Relaxed structures: CrRh3Zn2

Superlattices of CrRh3Zn2 and CrRu3Zn2 were built with (100) interfaces. Each has n planes of Rh and then n of Ru, and n was varied. Each stands free: its atoms and lattice relaxed, so the two kinds of layer share one in-plane lattice. The two pure crystals are given unstrained, in the same structure.

Cr2Ru3Rh3Zn4 (Pmmm), 2 + 2 superlattice, spin-polarized, relaxed in PBEsol (VASP):
{"group": "Pmmm", "cell": {"a": 2.937, "b": 9.075, "c": 11.735}, "sites": [["Cr", "1a", 0, 0, 0], ["Cr", "1c", 0, 0, 0.5], ["Cr", "2q", 0, 0, 0.2424], ["Rh", "2t", 0.5, 0.5, 0.3751], ["Rh", "4v", 0.5, 0.161, 0.3735], ["Ru", "2t", 0.5, 0.5, 0.1193], ["Ru", "4v", 0.5, 0.1586, 0.1251], ["Zn", "2m", 0, 0.331, 0], ["Zn", "2n", 0, 0.3333, 0.5], ["Zn", "4u", 0, 0.3364, 0.2496]]}
